Relaxed structures: Al12Sb3PAs8

Biaxial strain was applied to Al12Sb3PAs8 in the (001) plane. Positive strain is tensile. Indices refer to the conventional cell of the ordered crystal (Cm). The atoms and the rest of the lattice relaxed, so that the only stress is the imposed one.

Al12Sb3PAs8 (Cm), +0.5% biaxial strain in the (001) plane, relaxed in PBE (VASP):
{"group": "Cm", "cell": {"a": 13.751, "b": 12.454, "c": 7.117, "beta": 100.34}, "sites": [["Al", "2a", 0.0093, 0.5, 0.9881], ["Al", "2a", 0.2378, 0.5, 0.7566], ["Al", "2a", 0.246, 0, 0.2279], ["Al", "2a", 0.4921, 0.5, 0.4806], ["Al", "4b", 0.0019, 0.3224, 0.5089], ["Al", "4b", 0.0036, 0.1751, 0.0084], ["Al", "4b", 0.2476, 0.3388, 0.2473], ["Al", "4b", 0.2549, 0.1763, 0.7573], ["As", "4b", 0.1868, 0.3349, 0.5625], ["As", "4b", 0.1881, 0.1729, 0.0623], ["As", "4b", 0.4335, 0.3334, 0.3082], ["As", "4b", 0.4406, 0.1662, 0.816], ["P", "2a", 0.1874, 0.5, 0.0642], ["Sb", "2a", 0.1879, 0, 0.5631], ["Sb", "2a", 0.434, 0.5, 0.8153], ["Sb", "2a", 0.4415, 0, 0.3124]]}

Al12Sb3PAs8 (Cm), +1% biaxial strain in the (001) plane, relaxed in PBE (VASP):
{"group": "Cm", "cell": {"a": 13.819, "b": 12.516, "c": 7.096, "beta": 100.6}, "sites": [["Al", "2a", 0.0094, 0.5, 0.9879], ["Al", "2a", 0.238, 0.5, 0.7566], ["Al", "2a", 0.2461, 0, 0.2279], ["Al", "2a", 0.4923, 0.5, 0.4804], ["Al", "4b", 0.002, 0.3224, 0.5087], ["Al", "4b", 0.0037, 0.1751, 0.0082], ["Al", "4b", 0.2478, 0.3388, 0.2473], ["Al", "4b", 0.255, 0.1763, 0.7572], ["As", "4b", 0.1867, 0.3349, 0.5627], ["As", "4b", 0.188, 0.1729, 0.0625], ["As", "4b", 0.4335, 0.3334, 0.3082], ["As", "4b", 0.4406, 0.1662, 0.8162], ["P", "2a", 0.1873, 0.5, 0.0643], ["Sb", "2a", 0.1877, 0, 0.5633], ["Sb", "2a", 0.4339, 0.5, 0.8155], ["Sb", "2a", 0.4413, 0, 0.3124]]}

Al12Sb3PAs8 (Cm), +1.5% biaxial strain in the (001) plane, relaxed in PBE (VASP):
{"group": "Cm", "cell": {"a": 13.888, "b": 12.578, "c": 7.075, "beta": 100.86}, "sites": [["Al", "2a", 0.0095, 0.5, 0.9878], ["Al", "2a", 0.2382, 0.5, 0.7565], ["Al", "2a", 0.2462, 0, 0.2278], ["Al", "2a", 0.4924, 0.5, 0.4802], ["Al", "4b", 0.002, 0.3224, 0.5085], ["Al", "4b", 0.0038, 0.1751, 0.008], ["Al", "4b", 0.2479, 0.3387, 0.2472], ["Al", "4b", 0.255, 0.1763, 0.7571], ["As", "4b", 0.1866, 0.3349, 0.5628], ["As", "4b", 0.1879, 0.1729, 0.0626], ["As", "4b", 0.4334, 0.3335, 0.3083], ["As", "4b", 0.4405, 0.1662, 0.8163], ["P", "2a", 0.1872, 0.5, 0.0644], ["Sb", "2a", 0.1876, 0, 0.5636], ["Sb", "2a", 0.4338, 0.5, 0.8157], ["Sb", "2a", 0.4411, 0, 0.3125]]}

Al12Sb3PAs8 (Cm), +1.5% biaxial strain in the (001) plane, other dimensions held, relaxed in PBE (VASP):
{"group": "Cm", "cell": {"a": 13.887, "b": 12.578, "c": 7.143, "beta": 100.24}, "sites": [["Al", "2a", 0.0094, 0.5, 0.988], ["Al", "2a", 0.2382, 0.5, 0.7565], ["Al", "2a", 0.2461, 0, 0.2281], ["Al", "2a", 0.4923, 0.5, 0.4804], ["Al", "4b", 0.002, 0.3226, 0.5086], ["Al", "4b", 0.0036, 0.175, 0.0079], ["Al", "4b", 0.2478, 0.3387, 0.2471], ["Al", "4b", 0.2548, 0.1762, 0.7569], ["As", "4b", 0.1867, 0.3349, 0.5629], ["As", "4b", 0.1879, 0.1729, 0.0625], ["As", "4b", 0.4336, 0.3335, 0.3086], ["As", "4b", 0.4406, 0.1663, 0.8163], ["P", "2a", 0.1872, 0.5, 0.0641], ["Sb", "2a", 0.1876, 0, 0.5633], ["Sb", "2a", 0.4339, 0.5, 0.8156], ["Sb", "2a", 0.4412, 0, 0.3124]]}
